Relaxed structures: ScLiSn

One point defect at a time was put into ScLiSn: Sc vacancy; Sn-on-Sc antisite; Sn vacancy. The perfect cell has 24 atoms. Its lattice was held, and the atoms relaxed.

A neutral Sc vacancy in ScLiSn (F-43m), 24-atom cell, relaxed in PBE (Quantum ESPRESSO):
{"group": "F-43m", "cell": {"a": 12.645}, "sites": [["Li", "16e", 0.1217, 0.1217, 0.1217], ["Li", "16e", 0.1644, 0.1644, 0.6644], ["Sc", "4c", 0.25, 0.25, 0.25], ["Sc", "24f", 0, 0, 0.264], ["Sn", "4a", 0, 0, 0], ["Sn", "4b", 0, 0, 0.5], ["Sn", "24g", 0.0124, 0.25, 0.25]]}

A neutral Sn-on-Sc antisite in ScLiSn (F-43m), 24-atom cell, relaxed in PBE (Quantum ESPRESSO):
{"group": "F-43m", "cell": {"a": 12.645}, "sites": [["Li", "16e", 0.1237, 0.1237, 0.1237], ["Li", "16e", 0.1299, 0.1299, 0.6299], ["Sc", "4c", 0.25, 0.25, 0.25], ["Sc", "24f", 0, 0, 0.2528], ["Sn", "4a", 0, 0, 0], ["Sn", "4b", 0, 0, 0.5], ["Sn", "4d", 0.25, 0.25, 0.75], ["Sn", "24g", 0.0062, 0.25, 0.25]]}

A neutral Sn vacancy in ScLiSn (F-43m), 24-atom cell, relaxed in PBE (Quantum ESPRESSO):
{"group": "F-43m", "cell": {"a": 12.645}, "sites": [["Li", "16e", 0.1134, 0.1134, 0.1134], ["Li", "16e", 0.1281, 0.1281, 0.6281], ["Sc", "4c", 0.25, 0.25, 0.25], ["Sc", "4d", 0.25, 0.25, 0.75], ["Sc", "24f", 0, 0, 0.2654], ["Sn", "4b", 0, 0, 0.5], ["Sn", "24g", 0.0013, 0.25, 0.25]]}
